Relaxed structures: Y5Sb3

In Y5Sb3, one Sb atom in 12 was replaced by As, In or Pb. All runs used one cell of 32 atoms, in which the atoms and the lattice relaxed.

Y5Sb3 (P63/mcm), relaxed in r2SCAN:
{"group": "P6_3/mcm", "cell": {"a": 8.979, "c": 6.337}, "sites": [["Sb", "6g", 0, 0.3871, 0.75], ["Y", "4d", "1/3", "2/3", 0], ["Y", "6g", 0, 0.2489, 0.25]]}

As substituting for Sb in Y5Sb3 (P63/mcm), 1 in 12, relaxed in r2SCAN:
{"group": "Amm2", "cell": {"a": 12.639, "b": 15.473, "c": 8.951}, "sites": [["As", "2b", 0.5, 0, 0.6182], ["Sb", "2a", 0, 0, 0.6125], ["Sb", "4c", 0.2489, 0, 0.3867], ["Sb", "4d", 0, 0.1936, 0.194], ["Sb", "4e", 0.5, 0.1934, 0.1917], ["Sb", "8f", 0.2516, 0.194, 0.8064], ["Y", "2a", 0, 0, 0.2497], ["Y", "2b", 0.5, 0, 0.2546], ["Y", "4c", 0.2527, 0, 0.7494], ["Y", "4d", 0, 0.124, 0.8761], ["Y", "4e", 0.5, 0.1216, 0.8706], ["Y", "8f", 0.1257, 0.1674, 0.5004], ["Y", "8f", 0.251, 0.1243, 0.1237], ["Y", "8f", 0.3767, 0.1628, 0.5013]]}

As substituting for Sb in Y5Sb3 (P63/mcm), 1 in 12, relaxed in PBEsol:
{"group": "Amm2", "cell": {"a": 12.42, "b": 15.3, "c": 8.853}, "sites": [["As", "2b", 0.5, 0, 0.6162], ["Sb", "2a", 0, 0, 0.6109], ["Sb", "4c", 0.2484, 0, 0.3882], ["Sb", "4d", 0, 0.1944, 0.195], ["Sb", "4e", 0.5, 0.1942, 0.1926], ["Sb", "8f", 0.2517, 0.195, 0.8057], ["Y", "2a", 0, 0, 0.2486], ["Y", "2b", 0.5, 0, 0.2538], ["Y", "4c", 0.2531, 0, 0.7504], ["Y", "4d", 0, 0.1234, 0.8767], ["Y", "4e", 0.5, 0.1212, 0.8712], ["Y", "8f", 0.1257, 0.1675, 0.5005], ["Y", "8f", 0.2509, 0.1237, 0.123], ["Y", "8f", 0.3767, 0.1626, 0.5014]]}

In substituting for Sb in Y5Sb3 (P63/mcm), 1 in 12, relaxed in r2SCAN:
{"group": "Amm2", "cell": {"a": 12.765, "b": 15.528, "c": 8.98}, "sites": [["In", "2a", 0, 0, 0.6064], ["Sb", "2b", 0.5, 0, 0.6131], ["Sb", "4c", 0.2483, 0, 0.3887], ["Sb", "4d", 0, 0.1941, 0.1934], ["Sb", "4e", 0.5, 0.1938, 0.1935], ["Sb", "8f", 0.2512, 0.1939, 0.8069], ["Y", "2a", 0, 0, 0.2441], ["Y", "2b", 0.5, 0, 0.2493], ["Y", "4c", 0.2511, 0, 0.754], ["Y", "4d", 0, 0.1215, 0.8739], ["Y", "4e", 0.5, 0.1247, 0.8761], ["Y", "8f", 0.1256, 0.1663, 0.5008], ["Y", "8f", 0.2522, 0.1239, 0.1248], ["Y", "8f", 0.3755, 0.166, 0.4995]]}

In substituting for Sb in Y5Sb3 (P63/mcm), 1 in 12, relaxed in PBEsol:
{"group": "Amm2", "cell": {"a": 12.527, "b": 15.364, "c": 8.882}, "sites": [["In", "2a", 0, 0, 0.605], ["Sb", "2b", 0.5, 0, 0.6114], ["Sb", "4c", 0.2479, 0, 0.3905], ["Sb", "4d", 0, 0.1949, 0.1946], ["Sb", "4e", 0.5, 0.1946, 0.1942], ["Sb", "8f", 0.2511, 0.1947, 0.8059], ["Y", "2a", 0, 0, 0.2432], ["Y", "2b", 0.5, 0, 0.248], ["Y", "4c", 0.2518, 0, 0.7549], ["Y", "4d", 0, 0.1215, 0.8749], ["Y", "4e", 0.5, 0.1241, 0.8764], ["Y", "8f", 0.1257, 0.1669, 0.5006], ["Y", "8f", 0.2519, 0.1233, 0.1243], ["Y", "8f", 0.3754, 0.1659, 0.4995]]}

Pb substituting for Sb in Y5Sb3 (P63/mcm), 1 in 12, relaxed in r2SCAN:
{"group": "Amm2", "cell": {"a": 12.728, "b": 15.555, "c": 8.987}, "sites": [["Pb", "2a", 0, 0, 0.6099], ["Sb", "2b", 0.5, 0, 0.6131], ["Sb", "4c", 0.2492, 0, 0.3877], ["Sb", "4d", 0, 0.1937, 0.1941], ["Sb", "4e", 0.5, 0.1937, 0.1932], ["Sb", "8f", 0.2508, 0.1935, 0.8066], ["Y", "2a", 0, 0, 0.2447], ["Y", "2b", 0.5, 0, 0.2491], ["Y", "4c", 0.2525, 0, 0.7528], ["Y", "4d", 0, 0.1236, 0.8759], ["Y", "4e", 0.5, 0.1246, 0.8757], ["Y", "8f", 0.1259, 0.1676, 0.5], ["Y", "8f", 0.2513, 0.1241, 0.1249], ["Y", "8f", 0.3754, 0.1662, 0.4996]]}

Pb substituting for Sb in Y5Sb3 (P63/mcm), 1 in 12, relaxed in PBEsol:
{"group": "Amm2", "cell": {"a": 12.508, "b": 15.386, "c": 8.885}, "sites": [["Pb", "2b", 0.5, 0, 0.608], ["Sb", "2a", 0, 0, 0.6113], ["Sb", "4c", 0.251, 0, 0.3897], ["Sb", "4d", 0, 0.1945, 0.1941], ["Sb", "4e", 0.5, 0.1946, 0.1951], ["Sb", "8f", 0.2491, 0.1944, 0.8056], ["Y", "2a", 0, 0, 0.2479], ["Y", "2b", 0.5, 0, 0.2434], ["Y", "4c", 0.2472, 0, 0.754], ["Y", "4d", 0, 0.1241, 0.8761], ["Y", "4e", 0.5, 0.1234, 0.8766], ["Y", "8f", 0.1246, 0.1662, 0.4996], ["Y", "8f", 0.2488, 0.1236, 0.1244], ["Y", "8f", 0.3741, 0.1679, 0.5]]}
